Relaxed structures from a DFT study of Ga on Zr's site in ZrO2 (P42/nmc)

They can include metastable forms and reference structures, such as a clean host or a free molecule. Learned potentials proposed many of the starting structures, and made any amorphous part.

A periodic cell (GaO96Zr47, charge -3), relaxed in r2SCAN:
144
Lattice="0 -7.2017 10.4544 7.2017 -10.8025 0 7.2017 10.8025 0" pbc="T T T"
O 0.94 0.895 0.164
O 4.462 0.902 0.165
O 4.503 -6.29 0.269
O 8.073 -6.311 0.277
O 4.519 -2.688 0.268
O 8.113 -2.707 0.293
O 11.69 -2.708 0.293
O 8.12 0.903 0.286
O 11.684 0.902 0.286
O 4.528 4.494 0.276
O 8.1 4.514 0.269
O 8.086 8.112 0.267
Zr 8.099 -8.154 1.304
Zr 4.5 -4.478 1.31
Zr 8.115 -4.523 1.331
Zr 11.691 -4.522 1.331
Zr 0.896 -0.856 1.306
Zr 4.504 -0.851 1.303
Zr 8.114 -0.903 1.324
Zr 11.691 -0.904 1.323
Zr 4.505 2.654 1.307
Zr 8.105 2.718 1.306
Zr 11.7 2.717 1.306
Zr 8.105 6.324 1.309
O 6.282 -7.959 2.313
O 9.902 -7.957 2.283
O 2.701 -4.491 2.311
O 6.301 -4.499 2.322
O 2.701 -1.038 2.278
O 6.32 -1.038 2.318
O 13.483 -1.039 2.318
O 9.902 2.683 2.33
O 6.322 2.842 2.314
O 6.304 6.304 2.325
O 9.904 -4.507 2.357
O 9.903 -0.881 2.367
O 7.912 -9.901 2.674
O 4.689 0.903 2.675
O 4.467 -6.258 2.878
O 8.098 -6.254 2.917
O 0.895 -2.741 2.911
O 4.505 -2.744 2.909
O 8.137 -2.742 2.905
O 11.671 -2.744 2.906
O 8.079 0.9 2.882
O 11.726 0.899 2.882
O 4.508 4.546 2.919
O 8.134 4.544 2.879
Zr 6.324 -9.903 3.916
Zr 9.903 -6.371 3.913
Zr 6.285 -6.298 3.909
Zr 2.7 -6.242 3.925
Zr 6.31 -2.701 3.914
Zr 13.494 -2.699 3.918
Zr 2.701 -2.624 3.905
Ga 2.701 0.905 3.913
Zr 6.278 0.896 3.916
Zr 9.902 0.894 3.935
Zr 6.32 4.502 3.913
Zr 9.904 -2.76 3.955
O 6.175 -11.698 4.922
O 6.177 -8.104 4.916
O 6.301 -4.5 4.942
O 13.505 -4.501 4.942
O 6.426 -0.898 4.922
O 9.903 -0.936 4.94
O 6.43 2.695 4.915
O 9.902 2.738 4.916
O 9.903 -4.582 4.985
O 2.7 -4.421 4.955
O 9.902 -7.948 5.176
O 2.702 -1.052 5.173
O 7.951 -13.476 5.517
O 4.4 -9.901 5.521
O 4.466 -6.262 5.484
O 7.949 -6.324 5.522
O 11.858 -6.326 5.523
O 4.651 -2.675 5.515
O 8.139 -2.739 5.522
O 11.668 -2.739 5.525
O 8.204 0.898 5.52
O 8.136 4.541 5.486
O 7.917 -9.902 5.553
O 4.686 0.902 5.552
Zr 8.149 -11.684 6.549
Zr 4.507 -8.082 6.501
Zr 8.146 -8.12 6.545
Zr 0.892 -4.471 6.515
Zr 4.511 -4.47 6.514
Zr 8.099 -4.537 6.534
Zr 11.705 -4.536 6.534
Zr 4.459 -0.882 6.544
Zr 8.097 -0.91 6.519
Zr 11.707 -0.909 6.518
Zr 8.095 2.719 6.498
Zr 11.651 -8.12 6.55
O 2.7 -8.088 7.543
O 2.702 -4.497 7.546
O 6.297 -11.718 7.561
O 6.293 -8.089 7.557
O 6.3 -4.496 7.566
O 9.902 -4.505 7.572
O 13.505 -4.497 7.567
O 6.307 -0.915 7.564
O 9.902 -0.917 7.563
O 6.308 2.712 7.554
O 9.905 -11.641 7.678
O 9.898 -8.158 7.681
O 8.121 -13.5 8.122
O 4.498 -9.902 8.11
O 0.894 -6.295 8.061
O 4.508 -6.293 8.061
O 8.118 -6.303 8.124
O 11.685 -6.306 8.124
O 4.483 -2.697 8.12
O 8.099 -2.708 8.126
O 11.705 -2.707 8.127
O 8.104 0.901 8.109
O 8.094 -9.902 8.151
O 4.507 0.903 8.15
Zr 6.308 -13.497 9.15
Zr 2.7 -9.894 9.139
Zr 6.284 -9.897 9.149
Zr 2.701 -6.301 9.1
Zr 6.288 -6.307 9.114
Zr 13.516 -6.31 9.113
Zr 9.902 -2.69 9.136
Zr 6.318 0.903 9.148
Zr 9.902 -9.911 9.196
Zr 9.901 -6.307 9.188
Zr 2.702 -2.7 9.18
Zr 6.294 -2.694 9.15
O 2.703 -8.1 10.142
O 6.289 -15.323 10.165
O 6.303 -11.697 10.168
O 9.901 -11.725 10.239
O 6.317 -8.085 10.173
O 9.902 -8.1 10.235
O 13.488 -8.087 10.171
O 2.7 -4.504 10.155
O 6.314 -4.518 10.165
O 9.901 -4.487 10.178
O 6.301 -0.894 10.171
O 9.904 -0.888 10.168

A periodic cell (GaO96Zr47, charge -2, atomic moments summing to 0.8 μB), relaxed in r2SCAN:
144
Lattice="0 -7.2017 10.4544 7.2017 -10.8025 0 7.2017 10.8025 0" pbc="T T T"
O 0.906 0.899 0.248
O 4.496 0.898 0.248
O 4.5 -6.298 0.281
O 8.089 -6.307 0.273
O 4.511 -2.696 0.271
O 8.108 -2.702 0.29
O 11.696 -2.703 0.29
O 8.111 0.901 0.28
O 11.694 0.9 0.28
O 4.513 4.495 0.274
O 8.103 4.505 0.281
O 8.093 8.109 0.271
Zr 8.119 -8.12 1.317
Zr 4.497 -4.489 1.311
Zr 8.109 -4.516 1.317
Zr 11.697 -4.516 1.319
Zr 0.917 -0.882 1.316
Zr 4.485 -0.884 1.317
Zr 8.1 -0.895 1.322
Zr 11.704 -0.895 1.322
Zr 4.484 2.681 1.316
Zr 8.099 2.701 1.315
Zr 11.707 2.701 1.315
Zr 8.106 6.315 1.311
O 6.312 -8.085 2.337
O 9.903 -7.946 2.299
O 2.7 -4.528 2.324
O 6.301 -4.501 2.327
O 9.902 -4.475 2.337
O 2.701 -1.057 2.295
O 6.29 -0.916 2.339
O 9.902 -0.889 2.338
O 13.515 -0.912 2.337
O 6.29 2.712 2.336
O 9.903 2.69 2.326
O 6.303 6.301 2.327
O 8.16 -9.9 2.868
O 4.498 -6.302 2.889
O 8.087 -6.261 2.901
O 0.885 -2.737 2.898
O 4.516 -2.742 2.898
O 8.106 -2.7 2.897
O 11.7 -2.699 2.897
O 4.443 0.896 2.868
O 8.091 0.899 2.89
O 11.714 0.899 2.891
O 4.516 4.538 2.901
O 8.104 4.497 2.889
Zr 6.363 -9.905 3.908
Zr 9.901 -6.394 3.933
Zr 2.7 -6.263 3.928
Zr 6.297 -6.3 3.914
Zr 6.304 -2.703 3.917
Zr 9.903 -2.741 3.938
Zr 13.501 -2.703 3.918
Zr 2.701 -2.608 3.93
Ga 2.701 0.9 3.909
Zr 6.24 0.9 3.908
Zr 9.902 0.898 3.92
Zr 6.306 4.503 3.916
O 6.226 -11.721 4.938
O 6.228 -8.084 4.937
O 2.699 -4.459 4.949
O 6.374 -0.919 4.938
O 9.904 -0.918 4.938
O 6.378 2.718 4.938
O 9.901 2.718 4.931
O 9.901 -8.185 4.98
O 6.301 -4.502 4.954
O 9.904 -4.545 4.958
O 13.504 -4.502 4.954
O 2.702 -0.817 4.978
O 4.45 -9.902 5.518
O 7.909 -9.902 5.547
O 4.469 -6.276 5.503
O 8.078 -6.327 5.501
O 11.73 -6.331 5.501
O 0.874 -2.671 5.499
O 4.524 -2.674 5.499
O 8.134 -2.726 5.515
O 11.672 -2.726 5.516
O 4.694 0.901 5.546
O 8.153 0.898 5.518
O 8.133 4.526 5.505
Zr 8.112 -11.677 6.531
Zr 4.506 -8.097 6.512
Zr 8.117 -8.127 6.529
Zr 11.69 -8.128 6.53
Zr 0.902 -4.478 6.523
Zr 4.5 -4.479 6.523
Zr 8.107 -4.523 6.53
Zr 11.697 -4.525 6.53
Zr 4.487 -0.875 6.529
Zr 8.1 -0.903 6.52
Zr 11.705 -0.902 6.519
Zr 8.097 2.704 6.511
O 6.298 -11.713 7.563
O 9.901 -11.692 7.591
O 2.701 -8.097 7.552
O 6.299 -8.093 7.563
O 9.903 -8.114 7.594
O 2.701 -4.499 7.558
O 6.302 -4.5 7.558
O 9.902 -4.505 7.567
O 13.503 -4.5 7.557
O 6.303 -0.911 7.563
O 9.903 -0.902 7.561
O 6.304 2.709 7.564
O 8.106 -13.515 8.12
O 4.503 -9.901 8.118
O 8.108 -9.904 8.136
O 0.897 -6.294 8.105
O 4.504 -6.294 8.104
O 8.107 -6.292 8.12
O 11.697 -6.293 8.121
O 4.496 -2.713 8.12
O 8.104 -2.709 8.125
O 11.701 -2.71 8.125
O 4.494 0.899 8.136
O 8.099 0.901 8.118
Zr 6.301 -13.504 9.148
Zr 2.7 -9.898 9.139
Zr 6.297 -9.9 9.15
Zr 2.7 -6.306 9.122
Zr 6.3 -6.305 9.139
Zr 13.504 -6.305 9.139
Zr 6.302 -2.7 9.148
Zr 9.902 -2.696 9.148
Zr 6.305 0.902 9.149
Zr 9.902 -9.904 9.176
Zr 9.902 -6.301 9.158
Zr 2.701 -2.707 9.154
O 6.285 -15.311 10.171
O 6.302 -11.701 10.171
O 9.902 -11.716 10.192
O 2.701 -8.095 10.159
O 6.319 -8.097 10.175
O 9.903 -8.1 10.192
O 13.486 -8.098 10.175
O 2.701 -4.513 10.164
O 6.318 -4.507 10.172
O 9.902 -4.497 10.175
O 6.301 -0.898 10.172
O 9.902 -0.891 10.171

A periodic cell (GaO96Zr47, charge +1), relaxed in r2SCAN:
144
Lattice="0 -7.2017 10.4544 7.2017 -10.8025 0 7.2017 10.8025 0" pbc="T T T"
O 4.548 -2.693 0.221
O 0.872 0.938 0.229
O 4.517 0.931 0.221
O 8.044 8.101 0.235
O 4.496 -6.284 0.287
O 8.103 -6.283 0.274
O 8.098 -2.682 0.289
O 11.72 -2.685 0.291
O 8.119 0.908 0.283
O 11.701 0.907 0.282
O 4.505 4.514 0.277
O 8.12 4.511 0.287
O 2.706 -0.925 1.153
Zr 8.13 -8.079 1.289
Zr 4.481 -4.489 1.278
Zr 8.091 -4.486 1.34
Zr 11.728 -4.49 1.34
Zr 0.629 -0.87 1.257
Zr 4.787 -0.871 1.257
Zr 8.177 -0.885 1.308
Zr 11.643 -0.884 1.307
Zr 4.478 2.718 1.291
Zr 8.094 2.693 1.349
Zr 11.727 2.695 1.344
Zr 8.133 6.307 1.278
O 9.906 -7.895 2.289
O 9.908 -4.492 2.334
O 6.236 -4.374 2.346
O 6.379 6.42 2.35
O 6.37 -8.175 2.364
O 2.706 -4.431 2.382
O 9.91 -0.881 2.384
O 6.426 -0.821 2.409
O 13.394 -0.824 2.411
O 6.245 2.624 2.36
O 9.912 2.772 2.36
O 8.273 -10.04 2.889
O 4.527 -6.299 2.884
O 8.058 -6.215 2.899
O 8.111 -2.713 2.903
O 11.709 -2.713 2.904
O 0.982 -2.428 2.871
O 4.432 -2.425 2.865
O 4.344 0.769 2.884
O 8.132 0.984 2.914
O 11.691 0.981 2.91
O 8.093 4.501 2.886
O 4.554 4.582 2.9
Zr 6.371 -9.895 3.945
Zr 9.906 -6.378 3.919
Zr 2.71 -6.334 3.936
Zr 6.293 -6.296 3.945
Zr 6.294 -2.695 3.912
Zr 9.911 -2.739 3.948
Zr 13.526 -2.699 3.91
Ga 2.708 0.908 3.897
Zr 6.249 0.913 3.943
Zr 9.914 0.9 3.945
Zr 6.322 4.51 3.94
Zr 2.708 -2.723 4
O 2.707 -0.768 4.816
O 9.896 -8.269 4.895
O 6.286 -11.744 4.969
O 6.269 -8.064 4.964
O 2.717 -4.515 4.978
O 6.293 -4.495 4.972
O 9.907 -4.526 4.963
O 13.528 -4.497 4.976
O 6.334 -0.932 4.968
O 9.912 -0.908 4.976
O 6.348 2.742 4.963
O 9.914 2.691 5.006
O 4.538 -9.908 5.507
O 4.486 -6.3 5.503
O 8.159 -6.331 5.499
O 11.657 -6.333 5.498
O 0.963 -2.701 5.485
O 4.464 -2.695 5.482
O 8.116 -2.721 5.503
O 11.701 -2.725 5.503
O 8.086 0.898 5.511
O 8.143 4.503 5.505
O 7.883 -9.899 5.561
O 4.726 0.909 5.552
Zr 8.099 -11.687 6.507
Zr 4.521 -8.11 6.541
Zr 8.116 -8.127 6.537
Zr 11.73 -8.125 6.543
Zr 0.9 -4.506 6.538
Zr 4.528 -4.503 6.532
Zr 8.135 -4.52 6.527
Zr 11.696 -4.523 6.53
Zr 4.531 -0.878 6.506
Zr 8.102 -0.909 6.52
Zr 11.732 -0.913 6.518
Zr 8.116 2.695 6.547
O 9.916 -11.724 7.517
O 6.323 -11.701 7.586
O 2.716 -8.102 7.649
O 6.313 -8.096 7.595
O 9.919 -8.092 7.565
O 2.715 -4.523 7.577
O 6.33 -4.511 7.573
O 9.915 -4.492 7.594
O 13.502 -4.514 7.573
O 6.307 -0.896 7.584
O 9.917 -0.874 7.583
O 6.321 2.707 7.596
O 8.113 -13.525 8.109
O 4.526 -9.918 8.087
O 8.136 -9.906 8.126
O 0.909 -6.274 8.094
O 4.525 -6.271 8.087
O 8.121 -6.29 8.12
O 11.709 -6.291 8.119
O 4.516 -2.723 8.108
O 8.119 -2.69 8.12
O 11.71 -2.691 8.119
O 4.498 0.897 8.124
O 8.109 0.885 8.097
Zr 6.315 -13.49 9.148
Zr 2.723 -10.016 9.064
Zr 6.323 -9.919 9.141
Zr 6.323 -6.257 9.134
Zr 13.514 -6.256 9.139
Zr 2.723 -6.172 9.08
Zr 6.313 -2.694 9.147
Zr 2.714 -2.648 9.135
Zr 6.314 0.878 9.148
Zr 9.92 -9.894 9.152
Zr 9.916 -6.287 9.151
Zr 9.915 -2.738 9.158
O 2.688 -8.101 10.134
O 6.275 -15.279 10.192
O 6.321 -11.704 10.19
O 9.91 -11.681 10.177
O 6.324 -8.082 10.212
O 9.911 -8.097 10.205
O 13.492 -8.084 10.211
O 2.703 -4.465 10.168
O 6.335 -4.483 10.194
O 9.915 -4.505 10.207
O 6.29 -0.911 10.189
O 9.906 -0.906 10.202

A periodic cell (GaO40Zr19, charge +1), relaxed in HSE06:
60
Lattice="3.6008 7.2017 -5.2272 3.6008 7.2017 5.2272 7.2017 -3.6008 -5.2272" pbc="T T T"
O 9.978 2.91 -8.122
O 7.986 4.461 -7.631
Zr 6.222 4.493 -6.566
Zr 9.687 4.529 -6.504
O 6.257 6.277 -5.552
O 6.317 2.731 -5.549
O 9.876 2.692 -5.491
O 9.875 6.356 -5.511
O 13.532 9.864 -5.536
O 8.049 0.959 -5.052
O 4.472 4.437 -5.049
O 8.13 4.533 -5.001
O 8.029 8.13 -4.957
O 11.784 8.1 -5.016
Zr 8.079 -0.792 -4.042
Zr 4.499 6.184 -4.024
Zr 4.505 2.68 -3.938
Zr 8.091 2.722 -3.948
Zr 8.06 6.346 -3.903
Zr 11.71 6.412 -3.889
Zr 8.025 9.888 -3.911
Zr 11.714 9.933 -3.949
O 6.242 6.196 -2.954
O 6.22 10.022 -2.954
O 6.377 -1.171 -2.911
O 2.709 2.641 -2.903
O 9.879 2.674 -2.905
O 6.297 2.764 -2.919
O 9.896 6.455 -2.925
O 9.867 9.801 -2.945
O 8.023 0.905 -2.411
O 4.459 4.499 -2.405
O 8.132 4.549 -2.377
O 11.781 8.148 -2.43
O 8.072 11.695 -2.418
O 4.536 0.828 -2.341
O 8.001 8.107 -2.314
Zr 6.298 4.575 -1.366
Zr 9.91 8.117 -1.363
Zr 6.235 11.587 -1.358
Zr 2.694 0.902 -1.329
Zr 6.3 0.949 -1.287
Zr 2.726 4.538 -1.321
Zr 9.884 4.457 -1.298
O 4.638 8.079 -1.156
Ga 6.645 8.073 -1.041
O 2.667 2.741 -0.322
O 6.365 2.721 -0.311
O 6.418 6.349 -0.257
O 9.983 6.285 -0.335
O 6.379 9.803 -0.267
O 4.538 4.499 0.213
O 8.149 4.499 0.237
O 4.424 8.102 0.273
O 8.278 8.072 0.308
O 0.97 0.89 0.429
Zr 4.479 6.191 1.332
Zr 8.113 6.26 1.309
O 6.277 6.313 2.317
O 4.466 8.121 2.874

A periodic cell (GaO40Zr19, net moment 1 μB), relaxed in HSE06:
60
Lattice="3.6008 7.2017 -5.2272 3.6008 7.2017 5.2272 7.2017 -3.6008 -5.2272" pbc="T T T"
O 9.935 2.822 -8.124
O 8.045 4.468 -7.593
Zr 6.284 4.499 -6.562
Zr 9.828 4.523 -6.479
O 6.322 2.743 -5.543
O 9.852 2.665 -5.512
O 6.273 6.279 -5.549
O 9.855 6.38 -5.512
O 13.531 9.891 -5.519
O 8.032 0.937 -5.006
O 4.429 4.437 -5.014
O 8.169 4.532 -4.976
O 11.794 8.083 -4.987
O 8.028 8.139 -4.938
O 4.61 8.089 -4.671
Zr 8.092 -0.799 -3.964
Zr 4.496 6.177 -3.961
Zr 4.498 2.661 -3.938
Zr 8.098 2.727 -3.936
Zr 8.079 6.341 -3.916
Zr 11.689 6.33 -3.925
Zr 8.071 9.936 -3.93
Zr 11.709 9.905 -3.934
O 6.286 6.073 -2.979
O 6.284 10.129 -2.979
O 6.338 -1.063 -2.892
O 2.688 2.636 -2.932
O 9.897 2.653 -2.91
O 6.289 2.759 -2.915
O 9.882 6.407 -2.907
O 9.873 9.816 -2.925
O 8.041 0.916 -2.373
O 4.441 4.486 -2.374
O 8.139 4.484 -2.352
O 11.73 8.135 -2.387
O 8.132 11.723 -2.374
O 4.524 0.884 -2.326
O 7.974 8.094 -2.297
O 4.694 8.091 -1.862
Zr 6.289 4.576 -1.35
Zr 2.713 0.908 -1.301
Zr 6.298 0.951 -1.303
Zr 2.672 4.524 -1.337
Zr 9.867 4.456 -1.298
Zr 9.87 8.099 -1.326
Zr 6.291 11.609 -1.349
Ga 6.495 8.084 -1.157
O 2.673 2.743 -0.325
O 6.34 2.706 -0.295
O 9.98 6.249 -0.311
O 6.357 6.41 -0.305
O 6.345 9.757 -0.311
O 4.579 4.531 0.234
O 8.085 4.505 0.254
O 4.275 8.108 0.343
O 8.328 8.07 0.33
Zr 4.501 6.28 1.307
Zr 8.127 6.275 1.307
O 6.31 6.349 2.295
O 4.479 8.101 2.976

A periodic cell (GaO40Zr19, charge -1), relaxed in HSE06:
60
Lattice="3.6008 7.2017 -5.2272 3.6008 7.2017 5.2272 7.2017 -3.6008 -5.2272" pbc="T T T"
O 9.925 2.775 -8.129
O 8.106 4.472 -7.563
Zr 6.348 4.497 -6.548
Zr 9.983 4.503 -6.519
O 6.332 2.742 -5.529
O 9.876 2.654 -5.527
O 6.302 6.287 -5.545
O 9.882 6.354 -5.531
O 13.474 9.898 -5.507
O 8.052 0.893 -4.942
O 4.402 4.471 -4.945
O 8.156 4.506 -4.943
O 8.063 8.118 -4.911
O 11.777 8.077 -4.942
Zr 8.115 -0.901 -3.926
Zr 4.506 2.688 -3.92
Zr 8.1 2.7 -3.922
Zr 4.514 6.27 -3.915
Zr 8.09 6.295 -3.923
Zr 11.677 6.286 -3.925
Zr 8.093 9.931 -3.916
Zr 11.704 9.9 -3.922
O 6.301 6.039 -2.991
O 6.304 10.162 -2.991
O 6.334 -1.001 -2.898
O 9.91 2.647 -2.903
O 2.685 2.657 -2.934
O 6.297 2.754 -2.902
O 9.874 6.404 -2.9
O 9.881 9.827 -2.903
O 4.517 0.895 -2.301
O 8.063 0.931 -2.316
O 4.45 4.476 -2.311
O 8.15 4.471 -2.316
O 4.662 8.095 -2.273
O 7.945 8.103 -2.272
O 11.704 8.133 -2.338
O 8.158 11.727 -2.313
Zr 2.702 0.899 -1.312
Zr 6.305 0.945 -1.298
Zr 2.657 4.499 -1.324
Zr 9.904 4.454 -1.293
Zr 6.3 4.575 -1.327
Ga 6.303 8.099 -1.308
Zr 9.828 8.097 -1.293
Zr 6.311 11.624 -1.324
O 2.706 2.711 -0.316
O 6.335 2.699 -0.28
O 9.93 6.248 -0.305
O 6.309 6.456 -0.347
O 6.301 9.742 -0.346
O 0.943 0.879 0.316
O 4.604 4.529 0.281
O 8.03 4.522 0.286
O 4.245 8.102 0.372
O 8.363 8.098 0.372
Zr 4.502 6.312 1.306
Zr 8.134 6.31 1.299
O 6.322 6.343 2.293
O 4.487 8.103 2.927

A periodic cell (GaO40Zr19, charge -2, net moment 1 μB), relaxed in HSE06:
60
Lattice="3.6008 7.2017 -5.2272 3.6008 7.2017 5.2272 7.2017 -3.6008 -5.2272" pbc="T T T"
O 9.898 2.669 -8.13
O 8.134 4.519 -7.551
Zr 6.353 4.51 -6.52
Zr 9.973 4.529 -6.526
O 6.361 2.719 -5.538
O 9.85 2.699 -5.538
O 6.323 6.318 -5.518
O 9.873 6.352 -5.536
O 13.516 9.881 -5.509
O 8.111 0.894 -4.916
O 4.533 4.495 -4.928
O 8.098 4.523 -4.917
O 8.078 8.134 -4.945
O 11.665 8.116 -4.929
Zr 8.115 -0.917 -3.915
Zr 4.48 2.698 -3.918
Zr 8.104 2.708 -3.917
Zr 4.509 6.301 -3.9
Zr 8.091 6.332 -3.916
Zr 11.695 6.303 -3.932
Zr 8.096 9.92 -3.901
Zr 11.704 9.911 -3.916
O 6.318 -0.861 -2.906
O 2.679 2.682 -2.888
O 6.289 2.704 -2.916
O 9.919 2.717 -2.917
O 6.301 6.116 -2.946
O 9.889 6.282 -2.905
O 9.909 9.95 -2.903
O 6.305 10.102 -2.944
O 4.515 8.106 -2.367
O 8.091 8.115 -2.365
O 4.494 0.927 -2.316
O 8.095 0.968 -2.295
O 4.461 4.476 -2.298
O 8.114 4.455 -2.296
O 11.675 8.1 -2.324
O 8.147 11.743 -2.298
Zr 2.703 0.908 -1.303
Zr 6.303 0.957 -1.312
Zr 2.654 4.509 -1.292
Zr 9.905 4.461 -1.313
Zr 6.284 4.578 -1.307
Ga 6.304 8.111 -1.302
Zr 9.836 8.091 -1.3
Zr 6.324 11.643 -1.307
O 2.687 2.699 -0.289
O 6.296 2.739 -0.282
O 9.938 6.268 -0.308
O 6.309 6.322 -0.24
O 6.3 9.899 -0.239
O 0.93 0.884 0.281
O 4.474 4.524 0.3
O 8.145 4.504 0.297
O 4.311 8.113 0.339
O 8.295 8.109 0.339
Zr 4.526 6.321 1.307
Zr 8.113 6.317 1.295
O 6.326 6.338 2.339
O 4.512 8.094 2.91

A periodic cell (GaO40Zr19, charge -3), relaxed in HSE06:
60
Lattice="3.6008 7.2017 -5.2272 3.6008 7.2017 5.2272 7.2017 -3.6008 -5.2272" pbc="T T T"
O 9.868 2.496 -8.157
O 8.191 4.571 -7.546
Zr 6.37 4.521 -6.49
Zr 9.942 4.542 -6.48
O 6.427 2.693 -5.568
O 9.785 2.724 -5.566
O 6.383 6.342 -5.494
O 9.827 6.358 -5.545
O 13.567 9.825 -5.515
O 8.076 8.169 -5.012
O 8.134 0.882 -4.892
O 4.707 4.496 -4.908
O 8.077 4.535 -4.893
O 11.49 8.145 -4.901
Zr 8.106 -0.974 -3.939
Zr 4.424 2.706 -3.898
Zr 8.103 2.707 -3.915
Zr 4.487 6.299 -3.91
Zr 11.696 6.325 -3.921
Zr 8.101 6.389 -3.937
Zr 8.116 9.919 -3.912
Zr 11.705 9.912 -3.917
O 6.318 -0.685 -2.927
O 6.276 2.683 -2.94
O 9.931 2.738 -2.939
O 6.302 6.14 -2.938
O 9.891 6.107 -2.925
O 6.303 10.08 -2.936
O 9.939 10.122 -2.93
O 2.645 2.681 -2.821
O 4.268 8.095 -2.543
O 8.337 8.128 -2.542
O 4.469 0.984 -2.34
O 8.119 1.036 -2.262
O 4.455 4.434 -2.289
O 8.089 4.388 -2.266
O 11.619 8.046 -2.316
O 8.153 11.788 -2.289
Zr 6.271 4.547 -1.353
Zr 6.337 11.673 -1.351
Zr 2.703 0.907 -1.303
Zr 6.291 0.975 -1.343
Zr 9.917 4.444 -1.344
Zr 2.637 4.497 -1.261
Ga 6.303 8.113 -1.303
Zr 9.866 8.076 -1.255
O 2.629 2.674 -0.267
O 6.242 2.796 -0.288
O 9.985 6.261 -0.317
O 6.32 6.076 -0.064
O 6.287 10.144 -0.064
O 0.932 0.847 0.214
O 4.299 4.523 0.32
O 8.317 4.476 0.324
O 4.333 8.112 0.331
O 8.272 8.109 0.33
Zr 4.582 6.313 1.33
Zr 8.113 6.297 1.306
O 6.362 6.339 2.406
O 4.538 8.037 2.887

A periodic cell (GaO40Zr19, net moment 1 μB), relaxed in HSE06:
60
Lattice="3.6008 7.2017 -5.2272 3.6008 7.2017 5.2272 7.2017 -3.6008 -5.2272" pbc="T T T"
O 9.905 2.724 -8.114
O 8.117 4.482 -7.562
Zr 6.359 4.497 -6.558
Zr 9.987 4.531 -6.503
O 9.958 2.687 -5.509
O 6.317 2.772 -5.479
O 6.293 6.27 -5.525
O 13.472 9.942 -5.495
O 9.868 6.359 -5.446
O 8.074 0.93 -4.953
O 4.346 4.477 -4.96
O 11.897 7.998 -4.953
O 8.166 4.507 -4.937
O 8.022 8.12 -4.899
Zr 8.113 -0.886 -3.942
Zr 4.529 2.698 -3.903
Zr 8.089 2.707 -3.895
Zr 4.474 6.267 -3.938
Zr 8.037 6.297 -3.93
Zr 8.097 9.926 -3.905
Zr 11.704 9.865 -3.93
Zr 11.538 6.303 -3.819
O 2.656 2.602 -3.068
O 6.302 10.216 -3.021
O 9.921 2.608 -2.889
O 6.297 2.774 -2.859
O 6.267 6.097 -2.935
O 9.885 9.828 -2.866
O 6.344 -0.969 -2.837
O 9.784 6.402 -2.809
O 4.522 0.925 -2.282
O 8.043 0.964 -2.327
O 4.44 4.429 -2.323
O 8.13 4.456 -2.317
O 4.625 8.093 -2.31
O 7.921 8.147 -2.255
O 11.68 8.088 -2.338
O 8.185 11.759 -2.335
Ga 6.254 7.902 -1.424
Zr 6.313 11.76 -1.395
Zr 2.677 0.896 -1.321
Zr 6.293 0.906 -1.296
Zr 2.652 4.54 -1.328
Zr 6.282 4.509 -1.304
Zr 9.865 4.511 -1.262
Zr 9.798 8.125 -1.252
O 6.487 9.646 -0.528
O 2.684 2.729 -0.371
O 6.309 6.409 -0.323
O 6.385 2.643 -0.242
O 9.952 6.263 -0.241
O 0.958 0.885 0.305
O 4.631 4.505 0.276
O 8.044 4.514 0.296
O 4.359 8.161 0.339
O 8.413 8.084 0.409
Zr 4.529 6.319 1.278
Zr 8.145 6.301 1.327
O 6.326 6.391 2.307
O 4.434 8.133 2.921

A periodic cell (GaO40Zr19, charge +1), relaxed in DD-RSH-CAM:
60
Lattice="3.6008 7.2017 -5.2272 3.6008 7.2017 5.2272 7.2017 -3.6008 -5.2272" pbc="T T T"
O 9.977 2.903 -8.131
O 7.985 4.462 -7.62
Zr 6.22 4.499 -6.563
Zr 9.69 4.53 -6.498
O 6.315 2.734 -5.567
O 6.257 6.282 -5.562
O 9.874 2.688 -5.502
O 9.875 6.361 -5.519
O 13.543 9.862 -5.549
O 8.047 0.963 -5.04
O 4.48 4.437 -5.04
O 8.138 4.541 -4.99
O 11.785 8.095 -5.005
O 8.024 8.132 -4.944
Zr 8.071 -0.79 -4.047
Zr 8.088 2.728 -3.953
Zr 4.498 6.178 -4.028
Zr 4.502 2.683 -3.943
Zr 8.062 6.35 -3.901
Zr 11.709 6.414 -3.882
Zr 8.023 9.891 -3.914
Zr 11.716 9.929 -3.949
O 6.243 6.176 -2.969
O 9.866 9.804 -2.959
O 6.219 10.041 -2.969
O 6.375 -1.171 -2.919
O 2.708 2.637 -2.916
O 9.877 2.673 -2.918
O 6.295 2.766 -2.937
O 9.896 6.463 -2.936
O 8.016 0.907 -2.4
O 4.455 4.494 -2.395
O 8.14 4.551 -2.364
O 11.778 8.141 -2.418
O 8.076 11.699 -2.407
O 4.533 0.829 -2.328
O 7.992 8.111 -2.3
Zr 6.301 4.572 -1.379
Zr 9.905 8.115 -1.365
Zr 6.232 11.586 -1.361
Zr 2.691 0.906 -1.33
Zr 6.296 0.953 -1.291
Zr 2.725 4.535 -1.322
Zr 9.885 4.454 -1.296
O 4.645 8.078 -1.125
Ga 6.651 8.071 -1.018
O 2.659 2.742 -0.332
O 6.369 2.723 -0.327
O 6.431 6.342 -0.273
O 9.988 6.282 -0.347
O 6.39 9.804 -0.282
O 4.536 4.499 0.222
O 8.162 4.493 0.25
O 4.43 8.1 0.286
O 8.264 8.071 0.315
O 0.974 0.888 0.451
Zr 4.474 6.186 1.338
Zr 8.108 6.254 1.308
O 6.276 6.312 2.303
O 4.463 8.119 2.89
